Relaxed structures: PbCd4Se5

A uniaxial stress strained PbCd4Se5 along [001]. Positive strain is tensile. Indices refer to the conventional cell of the ordered crystal (Imm2). The atoms and the rest of the lattice relaxed, so that the only stress is the imposed one.

PbCd4Se5 (Imm2), -1.5% uniaxial strain along [001], relaxed in HSE06 (VASP):
{"group": "Imm2", "cell": {"a": 4.402, "b": 22.819, "c": 6.146}, "sites": [["Cd", "4d", 0, 0.2059, 0.0073], ["Cd", "4d", 0, 0.3933, 0.9987], ["Pb", "2a", 0, 0, 0.0014], ["Se", "2b", 0, 0.5, 0.1945], ["Se", "4d", 0, 0.1112, 0.2582], ["Se", "4d", 0, 0.3003, 0.2615]]}

PbCd4Se5 (Imm2), -1.5% uniaxial strain along [001], relaxed in PBEsol (VASP):
{"group": "Imm2", "cell": {"a": 4.361, "b": 22.642, "c": 6.077}, "sites": [["Cd", "4d", 0, 0.2064, 0.0075], ["Cd", "4d", 0, 0.3935, 0.9989], ["Pb", "2a", 0, 0, 0.003], ["Se", "2b", 0, 0.5, 0.1929], ["Se", "4d", 0, 0.1114, 0.2573], ["Se", "4d", 0, 0.3006, 0.262]]}

PbCd4Se5 (Imm2), -1.5% uniaxial strain along [001], relaxed in r2SCAN (VASP):
{"group": "Imm2", "cell": {"a": 4.394, "b": 22.868, "c": 6.118}, "sites": [["Cd", "4d", 0, 0.2064, 0.0078], ["Cd", "4d", 0, 0.3934, 0.9989], ["Pb", "2a", 0, 0, 0.0031], ["Se", "2b", 0, 0.5, 0.1925], ["Se", "4d", 0, 0.1116, 0.2573], ["Se", "4d", 0, 0.3005, 0.2618]]}

PbCd4Se5 (Imm2), -3% uniaxial strain along [001], relaxed in HSE06 (VASP):
{"group": "Imm2", "cell": {"a": 4.422, "b": 22.997, "c": 6.052}, "sites": [["Cd", "4d", 0, 0.206, 0.9922], ["Cd", "4d", 0, 0.3933, 0.0012], ["Pb", "2a", 0, 0, 0.9972], ["Se", "2b", 0, 0.5, 0.8068], ["Se", "4d", 0, 0.1113, 0.7424], ["Se", "4d", 0, 0.3003, 0.7384]]}

PbCd4Se5 (Imm2), -3% uniaxial strain along [001], relaxed in PBEsol (VASP):
{"group": "Imm2", "cell": {"a": 4.381, "b": 22.823, "c": 5.984}, "sites": [["Cd", "4d", 0, 0.2066, 0.992], ["Cd", "4d", 0, 0.3936, 0.0011], ["Pb", "2a", 0, 0, 0.9952], ["Se", "2b", 0, 0.5, 0.8082], ["Se", "4d", 0, 0.1115, 0.7436], ["Se", "4d", 0, 0.3007, 0.738]]}

PbCd4Se5 (Imm2), -3% uniaxial strain along [001], relaxed in r2SCAN (VASP):
{"group": "Imm2", "cell": {"a": 4.414, "b": 23.053, "c": 6.024}, "sites": [["Cd", "4d", 0, 0.2066, 0.9917], ["Cd", "4d", 0, 0.3934, 0.001], ["Pb", "2a", 0, 0, 0.9952], ["Se", "2b", 0, 0.5, 0.8087], ["Se", "4d", 0, 0.1117, 0.7435], ["Se", "4d", 0, 0.3006, 0.7382]]}

PbCd4Se5 (Imm2), -4.5% uniaxial strain along [001], relaxed in HSE06 (VASP):
{"group": "Imm2", "cell": {"a": 4.44, "b": 23.185, "c": 5.959}, "sites": [["Cd", "4d", 0, 0.2061, 0.9917], ["Cd", "4d", 0, 0.3933, 0.001], ["Pb", "2a", 0, 0, 0.9954], ["Se", "2b", 0, 0.5, 0.808], ["Se", "4d", 0, 0.1113, 0.7433], ["Se", "4d", 0, 0.3003, 0.7387]]}

PbCd4Se5 (Imm2), -4.5% uniaxial strain along [001], relaxed in PBEsol (VASP):
{"group": "Imm2", "cell": {"a": 4.399, "b": 23.01, "c": 5.892}, "sites": [["Cd", "4d", 0, 0.2068, 0.009], ["Cd", "4d", 0, 0.3937, 0.9989], ["Pb", "2a", 0, 0, 0.0063], ["Se", "2b", 0, 0.5, 0.1904], ["Se", "4d", 0, 0.1116, 0.2554], ["Se", "4d", 0, 0.3008, 0.2621]]}

PbCd4Se5 (Imm2), -4.5% uniaxial strain along [001], relaxed in r2SCAN (VASP):
{"group": "Imm2", "cell": {"a": 4.432, "b": 23.244, "c": 5.931}, "sites": [["Cd", "4d", 0, 0.2067, 0.0089], ["Cd", "4d", 0, 0.3935, 0.9991], ["Pb", "2a", 0, 0, 0.0067], ["Se", "2b", 0, 0.5, 0.1901], ["Se", "4d", 0, 0.1118, 0.2556], ["Se", "4d", 0, 0.3006, 0.2616]]}

PbCd4Se5 (Imm2), -4.5% uniaxial strain along [001], other dimensions held, relaxed in HSE06 (VASP):
{"group": "Imm2", "cell": {"a": 4.381, "b": 22.648, "c": 5.959}, "sites": [["Cd", "4d", 0, 0.2069, 0.0063], ["Cd", "4d", 0, 0.3939, 0.998], ["Pb", "2a", 0, 0, 0.0058], ["Se", "2b", 0, 0.5, 0.1938], ["Se", "4d", 0, 0.1118, 0.2571], ["Se", "4d", 0, 0.3009, 0.2625]]}

PbCd4Se5 (Imm2), -4.5% uniaxial strain along [001], other dimensions held, relaxed in PBEsol (VASP):
{"group": "Imm2", "cell": {"a": 4.341, "b": 22.464, "c": 5.892}, "sites": [["Cd", "4d", 0, 0.208, 0.0066], ["Cd", "4d", 0, 0.3944, 0.9973], ["Pb", "2a", 0, 0, 0.0082], ["Se", "2b", 0, 0.5, 0.1932], ["Se", "4d", 0, 0.1123, 0.2555], ["Se", "4d", 0, 0.3017, 0.2635]]}

PbCd4Se5 (Imm2), -4.5% uniaxial strain along [001], other dimensions held, relaxed in r2SCAN (VASP):
{"group": "Imm2", "cell": {"a": 4.374, "b": 22.686, "c": 5.931}, "sites": [["Cd", "4d", 0, 0.2078, 0.9932], ["Cd", "4d", 0, 0.3941, 0.0023], ["Pb", "2a", 0, 0, 0.9919], ["Se", "2b", 0, 0.5, 0.8076], ["Se", "4d", 0, 0.1123, 0.7441], ["Se", "4d", 0, 0.3014, 0.7369]]}
